Monoclinic HfIr2NiSi4 from first principles

HfIr2NiSi4 was modelled from TiIr2NiSi4 (Pm; itself made from TiSi by substitution) by replacing Ti by Hf.

Structure relaxed by PBE in the program VASP. Relaxed separately: the machine-learned potential PET-OMat-S.

Computing times, on virtual CPUs of a shared server
Method | k-points | Work | Runs | Total CPU time
PBE (VASP) | 8×11×6 | 5 cells of 8 atoms, relaxed | 30 | 2.3 h
PET-OMat-S | n/a | 5 cells of 8 atoms, relaxed, some with phonons and elastic constants | 228 | 1.4 min
This crystal was computed as one of a series. A total includes any relaxation, mostly from another method's geometry, and further runs for band edges, spin states, other properties or references, whose cells and meshes can differ.

The properties listed below are for a state with no moment on Ni. The density of states is a broadened average over interpolated bands, and can be 20% or more from the value at the Fermi level itself.

Monoclinic, Pm (No. 6), with a = 5.007 Å, b = 3.760 Å, c = 6.372 Å, β = 99.9°
Si 1b (0.851, 1/2, 0.439), 1a (0.192, 0, 0.530), 1a (0.213, 0, 0.974), 1b (0.584, 1/2, 0.033)
Hf 1a (0.701, 0, 0.722)
Ni 1b (0.209, 1/2, 0.750)
Ir 1b (0.368, 1/2, 0.361), 1a (0.883, 0, 0.191)

Property | PBE | PET-OMat-S
Formation energy (eV/atom) | −0.438 | −0.432
Volume per atom (Å³) | 14.77 | 14.75
Density of states at E_F (states/eV per atom) | 0.51 | n/a

It has no band gap in PBE.

At 0 K, PET-OMat-S finds almost no stiffness against one strain.